Relaxed structures: MgCdS2

In MgCdS2, one Mg atom in 8 was replaced by Li or Al. All runs used one cell of 32 atoms, in which the atoms and the lattice relaxed.

MgCdS2 (P-4m2), relaxed in r2SCAN (our DFT code):
{"group": "P-4m2", "cell": {"a": 4.085, "c": 11.503}, "sites": [["Cd", "2g", 0, 0.5, 0.369], ["Mg", "2g", 0, 0.5, 0.8807], ["S", "1b", 0.5, 0.5, 0], ["S", "1c", 0.5, 0.5, 0.5], ["S", "2e", 0, 0, 0.2376]]}

MgCdS2 (P-4m2), relaxed in optPBE-vdW (VASP):
{"group": "P-4m2", "cell": {"a": 4.123, "c": 11.612}, "sites": [["Cd", "2g", 0, 0.5, 0.3679], ["Mg", "2g", 0, 0.5, 0.8818], ["S", "1b", 0.5, 0.5, 0], ["S", "1c", 0.5, 0.5, 0.5], ["S", "2e", 0, 0, 0.235]]}

MgCdS2 (P-4m2), relaxed in r2SCAN+SOC (our DFT code):
{"group": "P-4m2", "cell": {"a": 4.085, "c": 11.5}, "sites": [["Cd", "2g", 0, 0.5, 0.6309], ["Mg", "2g", 0, 0.5, 0.1194], ["S", "1a", 0, 0, 0], ["S", "1d", 0, 0, 0.5], ["S", "2f", 0.5, 0.5, 0.2377]]}

MgCdS2 (P-4m2), relaxed in BLYP (SIESTA):
{"group": "P-4m2", "cell": {"a": 4.193, "c": 11.816}, "sites": [["Cd", "2g", 0, 0.5, 0.3686], ["Mg", "2g", 0, 0.5, 0.881], ["S", "1b", 0.5, 0.5, 0], ["S", "1c", 0.5, 0.5, 0.5], ["S", "2e", 0, 0, 0.2361]]}

Li substituting for Mg in MgCdS2 (P-4m2), 1 in 8, relaxed in r2SCAN (our DFT code):
32
Lattice="0 8.0986 0 -8.1205 0 0 4.0603 4.0493 11.6102" pbc="T T T"
S 0 4.055 0.006
S 0 8.093 0.006
Mg -4.06 2.025 1.396
Li 0 2.025 1.359
Mg -4.06 6.074 1.384
Mg 0 6.074 1.36
S -6.096 2.025 2.75
S -2.024 2.025 2.75
S -6.088 6.074 2.777
S -2.033 6.074 2.777
Cd -6.084 4.013 4.257
Cd -2.036 4.013 4.257
Cd -6.084 8.135 4.257
Cd -2.036 8.135 4.257
S -4.06 4.054 5.811
S 0 4.055 5.792
S -4.06 8.094 5.811
S 0 8.093 5.792
Cd -4.06 6.074 7.349
Cd 0 6.074 7.337
Cd -4.06 10.123 7.342
Cd 0 10.123 7.32
S -2.025 6.074 8.849
S 2.025 6.074 8.849
S -2.02 10.123 8.836
S 2.02 10.123 8.836
Mg -2.06 4.047 10.259
Mg 2.06 4.047 10.259
Mg -2.06 8.101 10.259
Mg 2.06 8.101 10.259
S 0 8.102 11.605
S 0 12.145 11.605

Li substituting for Mg in MgCdS2 (P-4m2), 1 in 8, relaxed in PBEsol (our DFT code):
32
Lattice="0 8.0591 0 -8.0773 0 0 4.0386 4.0296 11.5183" pbc="T T T"
S 0 0.008 0.019
S 0 4.021 0.019
Mg -4.039 2.015 1.404
Li 0 2.015 1.359
Mg -4.039 6.044 1.387
Mg 0 6.044 1.356
S -6.079 2.015 2.743
S -1.998 2.015 2.743
S -6.058 6.044 2.782
S -2.02 6.044 2.782
Cd -6.052 3.991 4.233
Cd -2.025 3.991 4.233
Cd -6.052 8.097 4.233
Cd -2.025 8.097 4.233
S 0 4.034 5.746
S 0 8.055 5.746
S -4.039 4.032 5.762
S -4.039 8.057 5.762
Cd -4.039 6.044 7.275
Cd 0 6.044 7.264
Cd -4.039 10.074 7.271
Cd 0 10.074 7.251
S -2.011 10.074 8.744
S 2.011 10.074 8.744
S -2.015 6.044 8.752
S 2.015 6.044 8.752
Mg -2.052 4.028 10.168
Mg 2.052 4.028 10.168
Mg -2.052 8.061 10.168
Mg 2.052 8.061 10.168
S 0 4.028 11.514
S 0 8.061 11.514

Li substituting for Mg in MgCdS2 (P-4m2), 1 in 8, relaxed in optPBE-vdW (VASP):
32
Lattice="0 8.1775 0 -8.2003 0 0 4.1002 4.0888 11.7114" pbc="T T T"
S 0 4.092 0.011
S 0 8.175 0.011
Mg -4.1 2.044 1.401
Li 0 2.044 1.359
Mg -4.1 6.133 1.382
Mg 0 6.133 1.359
S -6.165 2.044 2.734
S -2.035 2.044 2.734
S -6.148 6.133 2.77
S -2.052 6.133 2.77
Cd -6.144 4.049 4.279
Cd -2.056 4.049 4.279
Cd -6.144 8.218 4.279
Cd -2.056 8.218 4.279
S 0 4.095 5.842
S 0 8.172 5.842
S -4.1 4.092 5.86
S -4.1 8.175 5.86
Cd -4.1 6.133 7.424
Cd 0 6.133 7.415
Cd -4.1 10.222 7.421
Cd 0 10.222 7.398
S -2.04 10.222 8.947
S 2.04 10.222 8.947
S -2.046 6.133 8.957
S 2.046 6.133 8.957
Mg -2.08 4.087 10.363
Mg 2.08 4.087 10.363
Mg -2.08 8.179 10.363
Mg 2.08 8.179 10.363
S 0 4.087 11.707
S 0 8.179 11.707

Li substituting for Mg in MgCdS2 (P-4m2), 1 in 8, relaxed in r2SCAN+SOC (our DFT code):
32
Lattice="0 8.098 0 -8.1246 0 0 4.0623 4.049 11.6007" pbc="T T T"
S 0 4.055 0.006
S 0 8.092 0.006
Mg -4.062 2.024 1.396
Li 0 2.024 1.361
Mg -4.062 6.073 1.383
Mg 0 6.073 1.359
S -6.099 2.024 2.748
S -2.025 2.024 2.748
S -6.091 6.073 2.775
S -2.034 6.073 2.775
Cd -6.087 4.013 4.255
Cd -2.037 4.013 4.255
Cd -6.087 8.134 4.255
Cd -2.037 8.134 4.255
S -4.062 4.053 5.806
S 0 4.055 5.787
S -4.062 8.094 5.806
S 0 8.092 5.787
Cd -4.062 6.073 7.343
Cd 0 6.073 7.331
Cd -4.062 10.122 7.336
Cd 0 10.122 7.314
S -2.026 6.073 8.84
S 2.026 6.073 8.84
S -2.021 10.122 8.828
S 2.021 10.122 8.828
Mg -2.061 4.047 10.25
Mg 2.061 4.047 10.25
Mg -2.061 8.1 10.25
Mg 2.061 8.1 10.25
S 0 8.101 11.595
S 0 12.144 11.595

Li substituting for Mg in MgCdS2 (P-4m2), 1 in 8, relaxed in BLYP (SIESTA):
32
Lattice="0 8.3335 0 -8.3532 0 0 4.1766 4.1668 11.895" pbc="T T T"
Mg -4.177 2.083 1.431
Li 0 2.083 1.397
Mg -4.177 6.25 1.411
Mg 0 6.25 1.388
S -6.266 2.083 2.804
S -2.087 2.083 2.804
S -6.263 6.25 2.821
S -2.09 6.25 2.821
Cd -6.258 4.132 4.358
Cd -2.095 4.132 4.358
Cd -6.258 8.369 4.358
Cd -2.095 8.369 4.358
S 0 4.172 5.935
S 0 8.328 5.935
S -4.177 4.172 5.957
S -4.177 8.328 5.957
Cd -4.177 6.25 7.535
Cd 0 6.25 7.521
Cd -4.177 10.417 7.525
Cd 0 10.417 7.505
S -2.083 6.25 9.087
S 2.083 6.25 9.087
S -2.078 10.417 9.072
S 2.078 10.417 9.072
Mg -2.115 4.163 10.512
Mg 2.115 4.163 10.512
Mg -2.115 8.337 10.512
Mg 2.115 8.337 10.512
S -4.177 8.349 11.89
S 0 8.335 11.892
S -4.177 12.484 11.89
S 0 12.498 11.892

Al substituting for Mg in MgCdS2 (P-4m2), 1 in 8, relaxed in r2SCAN (our DFT code):
32
Lattice="0 8.173 0 -8.1801 0 0 4.0901 4.0865 11.5262" pbc="T T T"
S -4.09 0.008 0.01
S -4.09 4.078 0.01
S 0 0.127 0.08
S 0 3.96 0.08
Mg -4.09 2.043 1.348
Al 0 2.043 1.362
Mg -4.09 6.13 1.369
Mg 0 6.13 1.407
S -6.273 2.043 2.621
S -1.907 2.043 2.621
S -6.138 6.13 2.704
S -2.042 6.13 2.704
Cd -6.174 4.1 4.262
Cd -2.006 4.1 4.262
Cd -6.174 8.159 4.262
Cd -2.006 8.159 4.262
S -4.09 4.052 5.703
S -4.09 8.208 5.703
S 0 4.056 5.798
S 0 8.204 5.798
Cd -4.09 6.13 7.187
Cd 0 6.13 7.265
Cd -4.09 10.216 7.267
Cd 0 10.216 7.369
S -2.066 6.13 8.776
S 2.066 6.13 8.776
S -2.09 10.216 8.878
S 2.09 10.216 8.878
Mg -2.029 4.125 10.151
Mg 2.029 4.125 10.151
Mg -2.029 8.134 10.151
Mg 2.029 8.134 10.151

Al substituting for Mg in MgCdS2 (P-4m2), 1 in 8, relaxed in PBEsol (our DFT code):
32
Lattice="0 8.1415 0 -8.1478 0 0 4.0739 4.0707 11.4183" pbc="T T T"
S -4.074 0.009 0.01
S -4.074 4.062 0.01
S 0 0.124 0.079
S 0 3.947 0.079
Mg -4.074 2.035 1.355
Al 0 2.035 1.365
Mg -4.074 6.106 1.368
Mg 0 6.106 1.403
S -6.243 2.035 2.633
S -1.905 2.035 2.633
S -6.113 6.106 2.708
S -2.034 6.106 2.708
Cd -6.151 4.084 4.231
Cd -1.997 4.084 4.231
Cd -6.151 8.129 4.231
Cd -1.997 8.129 4.231
S -4.074 4.035 5.647
S -4.074 8.177 5.647
S 0 4.04 5.746
S 0 8.173 5.746
Cd -4.074 6.106 7.103
Cd 0 6.106 7.187
Cd -4.074 10.177 7.187
Cd 0 10.177 7.291
S -2.061 6.106 8.661
S 2.061 6.106 8.661
S -2.081 10.177 8.765
S 2.081 10.177 8.765
Mg -2.021 4.111 10.043
Mg 2.021 4.111 10.043
Mg -2.021 8.102 10.043
Mg 2.021 8.102 10.043

Al substituting for Mg in MgCdS2 (P-4m2), 1 in 8, relaxed in optPBE-vdW (VASP):
32
Lattice="0 8.2431 0 -8.2504 0 0 4.1252 4.1216 11.6599" pbc="T T T"
S -4.125 0.007 0.009
S -4.125 4.114 0.009
S 0 0.122 0.074
S 0 3.999 0.074
Mg -4.125 2.061 1.345
Al 0 2.061 1.364
Mg -4.125 6.182 1.369
Mg 0 6.182 1.411
S -6.321 2.061 2.625
S -1.93 2.061 2.625
S -6.19 6.182 2.705
S -2.06 6.182 2.705
Cd -6.228 4.139 4.3
Cd -2.023 4.139 4.3
Cd -6.228 8.226 4.3
Cd -2.023 8.226 4.3
S -4.125 4.087 5.771
S -4.125 8.278 5.771
S 0 4.09 5.867
S 0 8.275 5.867
Cd -4.125 6.182 7.287
Cd 0 6.182 7.363
Cd -4.125 10.304 7.365
Cd 0 10.304 7.47
S -2.083 6.182 8.908
S 2.083 6.182 8.908
S -2.109 10.304 9.011
S 2.109 10.304 9.011
Mg -2.045 4.16 10.281
Mg 2.045 4.16 10.281
Mg -2.045 8.205 10.281
Mg 2.045 8.205 10.281

Al substituting for Mg in MgCdS2 (P-4m2), 1 in 8, relaxed in r2SCAN+SOC (our DFT code):
32
Lattice="0 8.1714 0 -8.1777 0 0 4.0888 4.0857 11.5258" pbc="T T T"
S -4.089 0.008 0.01
S -4.089 4.077 0.01
S 0 0.127 0.079
S 0 3.959 0.079
Mg -4.089 2.043 1.349
Al 0 2.043 1.362
Mg -4.089 6.129 1.37
Mg 0 6.129 1.407
S -6.271 2.043 2.622
S -1.907 2.043 2.622
S -6.137 6.129 2.706
S -2.041 6.129 2.706
Cd -6.172 4.099 4.262
Cd -2.005 4.099 4.262
Cd -6.172 8.158 4.262
Cd -2.005 8.158 4.262
S -4.089 4.051 5.703
S -4.089 8.206 5.703
S 0 4.055 5.798
S 0 8.202 5.798
Cd -4.089 6.129 7.187
Cd 0 6.129 7.264
Cd -4.089 10.214 7.266
Cd 0 10.214 7.367
S -2.066 6.129 8.775
S 2.066 6.129 8.775
S -2.089 10.214 8.877
S 2.089 10.214 8.877
Mg -2.028 4.124 10.15
Mg 2.028 4.124 10.15
Mg -2.028 8.133 10.15
Mg 2.028 8.133 10.15

Al substituting for Mg in MgCdS2 (P-4m2), 1 in 8, relaxed in BLYP (SIESTA):
32
Lattice="0 8.3948 0 -8.4006 0 0 4.2003 4.1974 11.8619" pbc="T T T"
S -4.2 0.002 0.006
S -4.2 4.196 0.006
S 0 0.113 0.071
S 0 4.084 0.071
Mg -4.2 2.099 1.357
Al 0 2.099 1.384
Mg -4.2 6.296 1.403
Mg 0 6.296 1.467
S -6.43 2.099 2.678
S -1.971 2.099 2.678
S -6.299 6.296 2.77
S -2.102 6.296 2.77
Cd -6.334 4.214 4.383
Cd -2.066 4.214 4.383
Cd -6.334 8.379 4.383
Cd -2.066 8.379 4.383
S -4.2 4.168 5.881
S -4.2 8.425 5.881
S 0 4.174 5.961
S 0 8.418 5.961
Cd -4.2 6.296 7.428
Cd 0 6.296 7.488
Cd -4.2 10.494 7.487
Cd 0 10.494 7.568
S -2.115 6.296 9.062
S 2.115 6.296 9.062
S -2.139 10.494 9.145
S 2.139 10.494 9.145
Mg -2.08 4.23 10.451
Mg 2.08 4.23 10.451
Mg -2.08 8.362 10.451
Mg 2.08 8.362 10.451
